Computed properties of CsK2AgO2 (I4/mmm)

The starting structure is a calculated one, made by putting other elements into a structure from the Materials Project or the Crystallography Open Database and relaxing it with the learned potential PET-OMat.

How was it computed?
Structure relaxed by r2SCAN in the program VASP. Relaxed separately: the hybrid HSE06 (VASP).

Computing times, on virtual CPUs of a shared Intel Xeon server
Method | k-points | One run
r2SCAN (VASP) | 6×6×6 | 2.7 min on 1 CPU
v2-sregTM (VASP) | 6×6×6 | 2.3 min on 1 CPU
r2SCAN+D3(BJ) (VASP) | 6×6×6 | 3.7 min on 1 CPU
HSE12s (VASP) | 3×3×3 | 2.2 min on 12 CPUs
HSE06 (VASP) | 3×3×3 | 2.3 min on 8 CPUs
One run is the wall time to compute the 6-atom cell from scratch, at fixed geometry with those k-points, plus any analysis of its bands, orbitals and charges, which differs between methods. Semilocal runs correct the energies, forces and stresses of HSE12s (VASP) and HSE06 (VASP) for a coarse k-mesh, and a single run's time leaves them out.

For the thermal conductivity, force constants were fitted to randomly displaced supercells, with k-meshes of their own, for the phonons' Boltzmann equation with three-phonon, four-phonon and isotope scattering. The crystal is perfect, ordered and at its 0 K volume, and conduction and scattering by electrons are left out. With r2SCAN or PBEsol, half of about 90 measured crystals came within a fifth and nine in ten within a factor of 2, not counting the softest and most anharmonic, for which no value is given. Heat that tunnels between modes is added, by Wigner's formula. Where no program gave Born charges under r2SCAN, PBEsol's were used, which in eleven tests changed a value by up to 4%. Where vibrations are sensitive to thermal motion, as here, PBEsol has typically come out a sixth too low. A random alloy can conduct several times less than an ordered one, and tens of times less if its masses differ widely. The HSE06 k-mesh is coarse, which can put its gap about 0.05 eV off.

Where are the atoms?
data_CsK2AgO2
_symmetry_space_group_name_H-M 'I4/mmm'
_symmetry_Int_Tables_number 139
_cell_length_a 5.366
_cell_length_b 5.366
_cell_length_c 9.934
_cell_angle_alpha 90
_cell_angle_beta 90
_cell_angle_gamma 90
loop_
_atom_site_label
_atom_site_fract_x
_atom_site_fract_y
_atom_site_fract_z
O1 0 0 0.298
K1 0 0.5 0.25
Ag1 0 0 0.5
Cs1 0 0 0

What does the calculation predict?
Band gap (eV): r2SCAN gives 1.90, HSE06 gives 2.77
Formation energy (eV/atom): r2SCAN gives −1.080, HSE06 gives −0.910
Volume per atom (Å³): r2SCAN gives 23.84, HSE06 gives 24.29
Mean lattice thermal conductivity at 300 K (W/(m K)): r2SCAN gives 1.09

In r2SCAN the gap is indirect; the valence edge is mainly O p and Ag d.

What is known of its stability?
At 0 K, r2SCAN finds no imaginary vibration at the zone centre.